Relaxed structures: Mo5S6Se4

In Mo5S6Se4, every Mo atom was replaced by W or Re. Each began in the structure of Mo5S6Se4, and the atoms and the lattice relaxed within its symmetry.

W5S6Se4 (Cm), relaxed in r2SCAN+D3(BJ):
{"group": "Cm", "cell": {"a": 12.891, "b": 3.221, "c": 14.456, "beta": 107.64}, "sites": [["S", "2a", 0.0548, 0.5, 0.3498], ["S", "2a", 0.0761, 0.5, 0.9212], ["S", "2a", 0.1565, 0, 0.5457], ["S", "2a", 0.1787, 0, 0.1172], ["S", "2a", 0.2799, 0.5, 0.3128], ["S", "2a", 0.4535, 0.5, 0.154], ["Se", "2a", 0.2422, 0.5, 0.7484], ["Se", "2a", 0.3398, 0, 0.9551], ["Se", "2a", 0.3927, 0, 0.5115], ["Se", "2a", 0.4894, 0.5, 0.7181], ["W", "2a", 0.0995, 0.5, 0.2003], ["W", "2a", 0.201, 0, 0.3961], ["W", "2a", 0.301, 0.5, 0.5965], ["W", "2a", 0.399, 0, 0.8031], ["W", "2a", 0.498, 0.5, 0.0043]]}

W5S6Se4 (Cm), relaxed in rVV10:
{"group": "Cm", "cell": {"a": 12.962, "b": 3.271, "c": 14.64, "beta": 107.24}, "sites": [["S", "2a", 0.0538, 0.5, 0.3501], ["S", "2a", 0.077, 0.5, 0.9211], ["S", "2a", 0.1556, 0, 0.5458], ["S", "2a", 0.1798, 0, 0.117], ["S", "2a", 0.2809, 0.5, 0.3123], ["S", "2a", 0.4524, 0.5, 0.1545], ["Se", "2a", 0.2406, 0.5, 0.7489], ["Se", "2a", 0.3379, 0, 0.9558], ["Se", "2a", 0.3946, 0, 0.5108], ["Se", "2a", 0.491, 0.5, 0.7176], ["W", "2a", 0.0994, 0.5, 0.2003], ["W", "2a", 0.201, 0, 0.3959], ["W", "2a", 0.3009, 0.5, 0.5963], ["W", "2a", 0.399, 0, 0.8033], ["W", "2a", 0.498, 0.5, 0.0045]]}

Re5S6Se4 (Cm), unstable to distortion according to a learned potential, relaxed in rVV10:
{"group": "Cm", "cell": {"a": 12.977, "b": 3.165, "c": 14.889, "beta": 105.79}, "sites": [["Re", "2a", 0.0041, 0, 0.0139], ["Re", "2a", 0.0906, 0.5, 0.1851], ["Re", "2a", 0.2071, 0, 0.411], ["Re", "2a", 0.2914, 0.5, 0.5768], ["Re", "2a", 0.4099, 0, 0.8238], ["S", "2a", 0.0606, 0.5, 0.3433], ["S", "2a", 0.0834, 0.5, 0.9273], ["S", "2a", 0.1469, 0, 0.5491], ["S", "2a", 0.1857, 0, 0.1166], ["S", "2a", 0.2651, 0.5, 0.3073], ["S", "2a", 0.4461, 0.5, 0.1566], ["Se", "2a", 0.2549, 0.5, 0.7437], ["Se", "2a", 0.3399, 0, 0.9644], ["Se", "2a", 0.4028, 0, 0.5026], ["Se", "2a", 0.4733, 0.5, 0.7125]]}
